Computed properties of GaAl4N2P3 (I-4m2)

The starting structure is that of AlP (F-43m), with 1/5 of the Al replaced by Ga and 2/5 of the P replaced by N in one ordered arrangement.

Structure relaxed by r2SCAN in our DFT code. Also run on that structure: the hybrid HSE06 (VASP). Relaxed separately: PBEsol (our DFT code).

Computing times, on virtual CPUs of a shared AMD EPYC server
Method | k-points | One run
r2SCAN (our DFT code) | 6×6×6 | 35 s on 1 CPU
r2SCAN (VASP) | 6×6×6 | not given
PBEsol (our DFT code) | 6×6×6 | 20 s on 1 CPU
r2SCAN+D3(BJ) (our DFT code) | 6×6×6 | 19 s on 1 CPU
mBEEF (VASP) | 6×6×6 | not given
HISS (our DFT code) | 4×4×4 | 76 s on 1 CPU
HSE06 (VASP) | 4×4×4 | not given
HSE06 (our DFT code) | 4×4×4 | 68 s on 1 CPU
One run is the wall time to compute the 10-atom cell from scratch, at fixed geometry with those k-points, plus any analysis of its bands, orbitals and charges, which differs between methods. Semilocal runs correct the energies, forces and stresses of HISS (our DFT code), HSE06 (VASP) and HSE06 (our DFT code) for a coarse k-mesh, and a single run's time leaves them out.

The formation energy's elemental references include orthorhombic P. The hardness isn't simulated, but is estimated as 0.151 times the shear modulus, by Teter's empirical rule. In tests on known covalent crystals, that was typically within 20% of the measured hardness, and at times 50% off. It leaves out the hardening of real samples by alloying, dopants and other defects. The HSE06 k-mesh is coarse, which can put its gap about 0.1 eV off.

The crystal is tetragonal, I-4m2 (No. 119), with a = 3.581 Å, c = 24.576 Å. Its sites are N 4f (1/2, 0, 0.1539); Al 4e (0, 0, 0.1172), 4e (0, 0, 0.3089); P 4f (0, 1/2, 0.0582), 2c (0, 1/2, 1/4); Ga 2b (0, 0, 1/2).

At 0 K, PBEsol finds no imaginary vibration at the zone centre.

Property | Method and value
Band gap (eV) | r2SCAN gives 0.24, HSE06 gives 0.63, PBEsol gives 0.00
Formation energy (eV/atom) | r2SCAN gives −0.767, PBEsol gives −0.645
Volume per atom (Å³) | r2SCAN gives 15.76, PBEsol gives 15.69
Bulk modulus (GPa) | PBEsol gives 114
Vickers hardness estimate (GPa) | PBEsol gives 8.8
Shear modulus (GPa) | PBEsol gives 58

The r2SCAN gap is so narrow that the bands may be crossed or inverted. The hybrid HISS in our DFT code disagrees on the band gap, giving 1.01 eV. The machine-learned potential MACE-MPA-0+D3(BJ) disagrees on the Vickers hardness estimate, giving 6.1 GPa.